AgBi4GaS8 (C2/m)

This crystal was derived from CuBi4GaS8 (C2/m; itself made from MnBi2Te4 by substitution) by replacing Cu by Ag.

The geometry is from PBE+D3(BJ) (VASP, 520 eV cutoff) under symmetry constraints. Single-point runs followed with LDA (GPAW).

Computing times, on virtual CPUs of a shared server
Method | k-points | One run
PBE+D3(BJ) (VASP) | 6×4×6 | not given
LDA (GPAW) | 6×4×6 | 7.8 min on 8 CPUs
One run is the wall time to compute the 14-atom cell from scratch, at fixed geometry with those k-points, plus any analysis of its bands, orbitals and charges, which differs between methods.

Spin-orbit coupling is left out of the properties listed below, though the crystal holds Bi. The formation energy's elemental references include the S8 molecule.

{"space_group": "C2/m (No. 12)", "abc_angstrom": [24.04, 3.929, 6.908], "angles": [90, 96.55, 90], "sites": [["S", "4i", 0.3037, 0, 0.4249], ["S", "4i", 0.1961, 0, 0.0518], ["S", "4i", 0.055, 0, 0.3182], ["S", "4i", 0.4445, 0, 0.1322], ["Ag", "2d", 0, 0.5, 0.5], ["Ga", "2a", 0, 0, 0], ["Bi", "4i", 0.1361, 0, 0.7119], ["Bi", "4i", 0.6338, 0, 0.2057]]}

Ga has 6 S at 2.43 to 2.60 Å; Ag has 6 S at 2.73 to 2.75 Å; Bi has 6 S at 2.61 to 3.16 Å.

Property | PBE+D3(BJ) | LDA
Band gap (eV) | 0.76 | 0.60
Formation energy (eV/atom) | −0.441 | n/a
Volume per atom (Å³) | 23.15 | n/a

In PBE+D3(BJ) the gap is nearly direct; the valence edge is mainly S p; the conduction edge is mainly S p and Ga s.